Relaxed structures: Mn23C6

In Mn23C6, one Mn atom in 23 (3-fold site) was replaced by Al, Sn or Pt. All runs used one cell of 29 atoms, in which the atoms and the lattice relaxed.

Al substituting for Mn (3-fold site) in Mn23C6 (Fm-3m), 1 in 23, spin-polarized, relaxed in PBEsol (doubtful):
{"group": "R3m", "cell": {"a": 7.262, "c": 17.77}, "sites": [["Al", "3a", 0, 0, 0.3745], ["C", "9b", 0.0363, 0.5181, 0.2407], ["C", "9b", 0.1806, 0.3612, 0.0924], ["Mn", "3a", 0, 0, 0.0037], ["Mn", "3a", 0, 0, 0.24], ["Mn", "3a", 0, 0, 0.6184], ["Mn", "3a", 0, 0, 0.749], ["Mn", "9b", 0.0185, 0.5092, 0.1273], ["Mn", "9b", 0.1109, 0.2219, 0.8901], ["Mn", "9b", 0.176, 0.352, 0.2064], ["Mn", "9b", 0.2201, 0.4402, 0.7799], ["Mn", "18c", 0.0013, 0.3376, 0.334]]}

Al substituting for Mn (3-fold site) in Mn23C6 (Fm-3m), 1 in 23, spin-polarized, relaxed in r2SCAN (doubtful):
{"group": "R3m", "cell": {"a": 7.554, "c": 18.544}, "sites": [["Al", "3a", 0, 0, 0.6253], ["C", "9b", 0.0222, 0.5111, 0.2397], ["C", "9b", 0.1869, 0.3739, 0.094], ["Mn", "3a", 0, 0, 0.2455], ["Mn", "3a", 0, 0, 0.3766], ["Mn", "3a", 0, 0, 0.755], ["Mn", "3a", 0, 0, 0.9965], ["Mn", "9b", 0.0308, 0.5154, 0.1255], ["Mn", "9b", 0.1089, 0.2178, 0.8875], ["Mn", "9b", 0.1793, 0.3585, 0.2078], ["Mn", "9b", 0.2154, 0.4308, 0.7789], ["Mn", "18c", 0.001, 0.3322, 0.3335]]}

Sn substituting for Mn (3-fold site) in Mn23C6 (Fm-3m), 1 in 23, spin-polarized, relaxed in PBEsol (doubtful):
{"group": "R3m", "cell": {"a": 7.364, "c": 17.819}, "sites": [["C", "9b", 0.0374, 0.5187, 0.2406], ["C", "9b", 0.1725, 0.345, 0.0942], ["Mn", "3a", 0, 0, 0.0056], ["Mn", "3a", 0, 0, 0.2262], ["Mn", "3a", 0, 0, 0.6198], ["Mn", "3a", 0, 0, 0.752], ["Mn", "9b", 0.0229, 0.5115, 0.1273], ["Mn", "9b", 0.1098, 0.2196, 0.8909], ["Mn", "9b", 0.178, 0.3561, 0.2069], ["Mn", "9b", 0.2202, 0.4403, 0.7816], ["Mn", "18c", 0.0123, 0.3341, 0.6683], ["Sn", "3a", 0, 0, 0.3621]]}

Sn substituting for Mn (3-fold site) in Mn23C6 (Fm-3m), 1 in 23, spin-polarized, relaxed in r2SCAN (doubtful):
{"group": "R3m", "cell": {"a": 7.85, "c": 18.688}, "sites": [["C", "9b", 0.0455, 0.5227, 0.7499], ["C", "9b", 0.0503, 0.5252, 0.2399], ["Mn", "3a", 0, 0, 0.0119], ["Mn", "3a", 0, 0, 0.2373], ["Mn", "3a", 0, 0, 0.6171], ["Mn", "3a", 0, 0, 0.7482], ["Mn", "9b", 0.0176, 0.5088, 0.1274], ["Mn", "9b", 0.1057, 0.5529, 0.5577], ["Mn", "9b", 0.18, 0.36, 0.209], ["Mn", "9b", 0.2159, 0.4318, 0.7869], ["Mn", "18c", 0.0042, 0.3421, 0.3334], ["Sn", "3a", 0, 0, 0.3727]]}

Pt substituting for Mn (3-fold site) in Mn23C6 (Fm-3m), 1 in 23, spin-polarized, relaxed in PBEsol (doubtful):
{"group": "R3m", "cell": {"a": 7.327, "c": 17.719}, "sites": [["C", "9b", 0.0354, 0.5177, 0.2417], ["C", "9b", 0.1763, 0.3526, 0.0936], ["Mn", "3a", 0, 0, 0.0025], ["Mn", "3a", 0, 0, 0.2339], ["Mn", "3a", 0, 0, 0.6182], ["Mn", "3a", 0, 0, 0.7509], ["Mn", "9b", 0.0169, 0.5085, 0.1281], ["Mn", "9b", 0.1099, 0.2198, 0.8893], ["Mn", "9b", 0.176, 0.352, 0.2069], ["Mn", "9b", 0.2212, 0.4423, 0.7804], ["Mn", "18c", 0.0058, 0.3346, 0.6672], ["Pt", "3a", 0, 0, 0.3719]]}
